BSi2Sb (I-42d)

This crystal was built from BSi2P (I-42d) by replacing P by Sb.

Method
VASP relaxed the cell in r2SCAN, with PBE PAW potentials (B, Si, Sb), a 520 eV cutoff, Gaussian smearing of 0.1 eV. A copy was also relaxed with PBEsol (Quantum ESPRESSO) and the machine-learned potential PET-OMAD-S.

Computing times, on virtual CPUs of a shared Intel Xeon server
Method | k-points | One run
r2SCAN (VASP) | 10×10×10 | not given
PBEsol (Quantum ESPRESSO) | 10×10×10 | 2.1 min on 6 CPUs
TASK (VASP) | 10×10×10 | not given
r2SCAN+rVV10 (VASP) | 10×10×10 | not given
HSE06 (VASP) | 10×10×10 | not given
PET-OMAD-S | n/a | under 1 s on 1 CPU
One run is the wall time to compute the 8-atom cell from scratch, at fixed geometry with those k-points, plus any analysis of its bands, orbitals and charges, which differs between methods. HSE06 (VASP) takes its exact exchange from every second k-point along each axis.

The density of states is a broadened average over interpolated bands, and can be 20% or more from the value at the Fermi level itself.

Structure
The crystal is tetragonal (I-42d). Its primitive cell in fractional coordinates:
a, b, c = 6.419, 6.419, 6.419 Å; α, β, γ = 130.81°, 130.81°, 72.12°
B 0.75 0.25 0.5
B 0 0 0
Si 0.7127 0.625 0.5877
Si 0.375 0.9627 0.0877
Si 0.0373 0.125 0.4123
Si 0.875 0.2873 0.9123
Sb 0.25 0.75 0.5
Sb 0.5 0.5 0

Properties
Property | r2SCAN | PBEsol | PET-OMAD-S
Formation energy (eV/atom) | 0.134 | 0.129 | 0.112
Volume per atom (Å³) | 18.52 | 18.24 | 18.15
Bulk modulus (GPa) | n/a | n/a | 94
Density of states at E_F (states/eV per atom) | 0.04 | 0.09 | n/a
Highest phonon at Γ (cm⁻¹) | n/a | 704 | 720

It has no band gap in r2SCAN, and the states at the Fermi level are mainly Si p, B p and Sb p.

Stability
At 0 K, PBEsol finds no imaginary vibration at the zone centre. In r2SCAN it is unstable against its elements.